Relaxed structures: Sn2SSe

The amount of Al in Sn2SSe was varied, by putting it in place of one Sn atom (next to 3 Se) in cells of 32, 16 and 8 atoms. In each cell the atoms and the lattice relaxed.

Al substituting for Sn (next to 3 Se) in Sn2SSe (Pmn21), 6.25% Al, relaxed in rVV10:
32
Lattice="0 0.0205 8.8201 8.2153 0.0102 4.41 0 11.9132 0.0268" pbc="T T T"
S 0 4.773 0.154
Sn 0 7.401 0.485
Al 0 0.882 1.956
Se 0 10.363 2.09
S 2.061 7.186 2.311
Sn 2.046 4.546 2.701
Se 1.85 1.287 3.868
Sn 2.107 10.298 4.024
Sn 6.183 10.402 3.998
Se 6.431 1.317 4.55
S 0 4.818 4.513
S 4.096 4.789 4.524
Sn 4.108 7.433 4.939
Sn 0 7.438 4.962
Sn 0 1.713 6.04
Sn 4.201 1.668 6.171
Se 0 10.819 6.425
Se 4.05 10.789 6.465
S 2.055 7.148 6.74
S 6.154 7.196 6.721
Sn 6.17 4.556 7.111
Sn 2.053 4.503 7.171
Se 6.365 1.297 8.279
Sn 6.108 10.308 8.434
Sn 2.032 10.412 8.408
S 4.12 4.799 8.934
Se 1.784 1.328 8.96
Sn 4.107 7.443 9.349
Sn 4.014 1.679 10.581
Se 4.165 10.799 10.875
S 6.16 7.158 11.15
Sn 6.162 4.514 11.581

Al substituting for Sn (next to 3 Se) in Sn2SSe (Pmn21), 12.5% Al, spin-polarized, relaxed in rVV10:
16
Lattice="-4.1184 0.0204 -4.5106 4.1184 0.0204 -4.5106 0 -11.5977 0.0531" pbc="T T T"
S 0 -6.933 -8.906
Sn 0 -4.346 -8.441
Al 0 -10.233 -7.506
Se 0 -1.051 -6.874
S -2.047 -4.602 -6.657
S 2.047 -4.602 -6.657
Sn -2.015 -7.257 -6.179
Sn 2.015 -7.257 -6.179
Sn -2.07 -1.52 -5.009
Sn 2.07 -1.52 -5.009
Se -2.137 -10.302 -4.515
Se 2.137 -10.302 -4.515
S 0 -6.95 -4.395
Sn 0 -4.34 -3.889
Sn 0 -9.979 -2.651
Se 0 -1.18 -2.403

Al substituting for Sn (next to 3 Se) in Sn2SSe (Pmn21), 25% Al, relaxed in rVV10:
8
Lattice="-3.8933 0 0 0 0.0941 -5.1362 0 -10.7209 0.2511" pbc="T T T"
Se -1.947 -9.473 -4.806
Sn 0 -3.723 -3.872
Al 0 -8.344 -3.767
Se 0 -0.999 -2.516
S -1.947 -4.478 -2.237
Sn -1.947 -7.236 -1.666
Sn -1.947 -1.762 -0.778
S 0 -6.49 0.102
